Relaxed structures: YIn3N4

One point defect at a time was put into YIn3N4: N vacancy (next to 4 In and 2 Y); Y vacancy; In-on-Y antisite. The perfect cell has 32 atoms. Its lattice was held, and the atoms relaxed.

YIn3N4 (Pm-3m), relaxed in LDA:
{"group": "Pm-3m", "cell": {"a": 4.672}, "sites": [["In", "3c", 0, 0.5, 0.5], ["N", "1b", 0.5, 0.5, 0.5], ["N", "3d", 0, 0, 0.5], ["Y", "1a", 0, 0, 0]]}

A neutral N vacancy (next to 4 In and 2 Y) in YIn3N4 (Pm-3m), 32-atom cell, relaxed in LDA:
{"group": "I4/mmm", "cell": {"a": 9.344, "c": 9.344}, "sites": [["In", "8f", 0.25, 0.25, 0.25], ["In", "8i", 0, 0.2516, 0], ["In", "8j", 0, 0.2508, 0.5], ["N", "2b", 0, 0, 0.5], ["N", "4c", 0, 0.5, 0], ["N", "8h", 0.2463, 0.2463, 0.5], ["N", "16n", 0, 0.2486, 0.2462], ["Y", "4d", 0, 0.5, 0.25], ["Y", "4e", 0, 0, 0.2561]]}

A neutral Y vacancy in YIn3N4 (Pm-3m), 32-atom cell, relaxed in LDA:
{"group": "Im-3m", "cell": {"a": 9.344}, "sites": [["In", "24h", 0, 0.2451, 0.2451], ["N", "8c", 0.25, 0.25, 0.25], ["N", "12d", 0, 0.25, 0.5], ["N", "12e", 0, 0, 0.2565], ["Y", "6b", 0, 0, 0.5]]}

A neutral In-on-Y antisite in YIn3N4 (Pm-3m), 32-atom cell, relaxed in LDA:
{"group": "Im-3m", "cell": {"a": 9.344}, "sites": [["In", "2a", 0, 0, 0], ["In", "24h", 0, 0.2494, 0.2494], ["N", "8c", 0.25, 0.25, 0.25], ["N", "12d", 0, 0.25, 0.5], ["N", "12e", 0, 0, 0.2457], ["Y", "6b", 0, 0, 0.5]]}
